Crystal record: YSc3BN5 (Imm2)

This crystal was modelled from YSc3GaN5 (Imm2; itself made from ScN by substitution) by replacing Ga by Al, then replacing Al by B.

Structure relaxed by r2SCAN in the program VASP. Also run on that structure: G0W0@HSE06 (VASP).

Computing times, on virtual CPUs of a shared Intel Xeon server
Method | k-points | One run
r2SCAN (VASP) | 8×8×8 | not given
r2SCAN (Quantum ESPRESSO) | 8×8×8 | 9.8 min on 16 CPUs
HSE06 (VASP) | 5×5×5 | not given
G0W0@HSE06 (VASP) | 3×3×3 | not given
evGW0@PBEsol (VASP) | 3×3×3 | not given
One run is the wall time to compute the 10-atom cell from scratch, at fixed geometry with those k-points, plus any analysis of its bands, orbitals and charges, which differs between methods.

A machine-learned potential finds that this structure, once disturbed, distorts and gains at least 355 meV per atom. The G0W0@HSE06 k-mesh misses a band edge, which was reached by a step of 0.46 eV along the r2SCAN bands. Optical values are for the mean permittivity over polarisations, from direct transitions, broadened by 0.1 eV or more, and lack excitons, local fields and phonons. They have a k-mesh of their own (12×12×12), which can leave them a few per cent off. For G0W0@HSE06 they come from the transitions of r2SCAN, all moved by the difference between the direct gaps, which can jump by a few tenths of an eV where that gap changes its k-point or its bands. The onset of absorption is not the band gap. In tests on known crystals, it was typically 23% too low in PBEsol and 8% too low in r2SCAN.

Band gap (eV): r2SCAN gives 0.34, G0W0@HSE06 gives 0.54
Formation energy (eV/atom): r2SCAN gives −1.324
Volume per atom (Å³): r2SCAN gives 11.76
Onset of strong absorption (10 per μm), in eV: r2SCAN gives 1.76, G0W0@HSE06 gives 1.99

In r2SCAN the gap is indirect; the valence edge is mainly N p; the conduction edge is mainly B p and N p. The self-consistent evGW0@PBEsol in the program VASP gives a band gap of 0.49 eV. The hybrid HSE06 in the program VASP disagrees on the band gap, giving 0.84 eV.

At 0 K, the machine-learned potential MACE-MPA-0 finds it unstable, with imaginary vibration at the zone centre (down to 523i cm⁻¹).

data_YSc3BN5
_symmetry_space_group_name_H-M 'Imm2'
_symmetry_Int_Tables_number 44
_cell_length_a 3.119
_cell_length_b 4.389
_cell_length_c 17.185
_cell_angle_alpha 90
_cell_angle_beta 90
_cell_angle_gamma 90
loop_
_atom_site_label
_atom_site_fract_x
_atom_site_fract_y
_atom_site_fract_z
N1 0 0.5 0.1897
N2 0.5 0 0.3237
N3 0 0.5 0.4125
N4 0 0.5 0.0115
N5 0.5 0 0.1235
Sc1 0 0 0.9902
Sc2 0 0 0.6003
Sc3 0 0 0.4017
B1 0 0 0.1565
Y1 0 0 0.7905